Relaxed structures: BaPbSn2O6

In BaPbSn2O6, every Sn atom was replaced by Zr or Hf. Each began in the structure of BaPbSn2O6, and the atoms and the lattice relaxed within its symmetry.

BaPbZr2O6 (Amm2), relaxed in PBEsol (VASP):
{"group": "Amm2", "cell": {"a": 8.317, "b": 5.881, "c": 5.952}, "sites": [["Ba", "2a", 0, 0, 0.0067], ["O", "2a", 0, 0, 0.4892], ["O", "2b", 0.5, 0, 0.4633], ["O", "8f", 0.2482, 0.2396, 0.2311], ["Pb", "2b", 0.5, 0, 0.0672], ["Zr", "4c", 0.2503, 0, 0.5046]]}

BaPbHf2O6 (Amm2), relaxed in PBEsol (VASP):
{"group": "Amm2", "cell": {"a": 8.254, "b": 5.83, "c": 5.882}, "sites": [["Ba", "2a", 0, 0, 0.0008], ["Hf", "4c", 0.2506, 0, 0.5012], ["O", "2a", 0, 0, 0.4921], ["O", "2b", 0.5, 0, 0.4682], ["O", "8f", 0.2488, 0.2421, 0.2344], ["Pb", "2b", 0.5, 0, 0.0587]]}
